Tetragonal AlIn2Ga5As8 from first principles

This crystal was built from InAs (F-43m) by replacing 75% of the In by Ga in an ordered pattern, then replacing 16.7% of the Ga by Al in an ordered pattern.

How was it computed?
The geometry is from PBEsol (our DFT code, 420 eV cutoff) under symmetry constraints. Single-point runs followed with the hybrid HSE06@PBE (GPAW). Values from the machine-learned potential PET-MAD-S 1.6 follow a separate relaxation.

Computing times, on virtual CPUs of a shared Intel Xeon (Granite Rapids) server
Method | k-points | One run
PBEsol (our DFT code) | 4×4×4 | 4 min on 1 CPU
r2SCAN+D3(BJ)-ATM (our DFT code) | 4×4×4 | 2 min on 1 CPU
HSE06@PBE (GPAW) | 2×2×2 | not given
PET-MAD-S 1.6 | n/a | under 1 s on 1 CPU
One run is the wall time to compute the 16-atom cell from scratch, at fixed geometry with those k-points, plus any analysis of its bands, orbitals and charges, which differs between methods.

Where are the atoms?
data_AlIn2Ga5As8
_symmetry_space_group_name_H-M 'I-4m2'
_symmetry_Int_Tables_number 119
_cell_length_a 8.152
_cell_length_b 8.152
_cell_length_c 11.55
_cell_angle_alpha 90
_cell_angle_beta 90
_cell_angle_gamma 90
loop_
_atom_site_label
_atom_site_fract_x
_atom_site_fract_y
_atom_site_fract_z
As1 0 0.2407 0.3704
As2 0.24 0 0.13
Al1 0 0 0
Ga1 0 0 0.5
Ga2 0.25 0.25 0.25
In1 0.5 0 0.0006

Al has 4 As at 2.47 Å; In has 4 As at 2.59 Å; Ga has 4 As at 2.47 Å.

What does the calculation predict?
Property | PBEsol | HSE06@PBE | PET-MAD-S 1.6
Band gap (eV) | 0.21 | 1.02 | n/a
Formation energy (eV/atom) | −0.283 | n/a | −0.430
Volume per atom (Å³) | 23.98 | n/a | 24.19
Bulk modulus (GPa) | n/a | n/a | 61

The PBEsol gap is so narrow that the bands may be crossed or inverted. The tight-binding model GFN1-xTB has no result, as it failed a test of convergence.

What is known of its stability?
At 0 K, PET-MAD-S 1.6 finds no imaginary vibration at the zone centre.